Relaxed structures: Ga3AlAs4

In Ga3AlAs4, one Al atom in 4 was replaced by Zn or Ge. All runs used one cell of 32 atoms, in which the atoms and the lattice relaxed.

Zn substituting for Al in Ga3AlAs4 (Pmm2), 1 in 4, relaxed in PBEsol (GPAW):
{"group": "Fmm2", "cell": {"a": 16.066, "b": 16.088, "c": 11.354}, "sites": [["Al", "4a", 0, 0, 0.2506], ["Al", "8c", 0, 0.2495, 0.7524], ["As", "8c", 0, 0.1237, 0.8728], ["As", "8c", 0, 0.1246, 0.3754], ["As", "8d", 0.1231, 0, 0.6269], ["As", "8d", 0.1244, 0, 0.1243], ["As", "16e", 0.1246, 0.2495, 0.6254], ["As", "16e", 0.2495, 0.1247, 0.8745], ["Ga", "8b", 0.25, 0.25, 0.2497], ["Ga", "8d", 0.2493, 0, 0.7476], ["Ga", "16e", 0.1237, 0.1256, 0.9991], ["Ga", "16e", 0.1257, 0.1236, 0.501], ["Zn", "4a", 0, 0, 0.7511]]}

Ge substituting for Al in Ga3AlAs4 (Pmm2), 1 in 4, relaxed in PBEsol (GPAW):
{"group": "Fmm2", "cell": {"a": 16.141, "b": 16.142, "c": 11.421}, "sites": [["Al", "4a", 0, 0, 0.7496], ["Al", "8d", 0.2496, 0, 0.751], ["As", "8c", 0, 0.1247, 0.8742], ["As", "8c", 0, 0.1265, 0.3771], ["As", "8d", 0.1251, 0, 0.626], ["As", "8d", 0.1269, 0, 0.1231], ["As", "16e", 0.1252, 0.2499, 0.6251], ["As", "16e", 0.2498, 0.1248, 0.8747], ["Ga", "8b", 0.25, 0.25, 0.2503], ["Ga", "8c", 0, 0.2496, 0.7488], ["Ga", "16e", 0.1246, 0.1261, 0.9993], ["Ga", "16e", 0.1261, 0.1247, 0.5007], ["Ge", "4a", 0, 0, 0.2499]]}
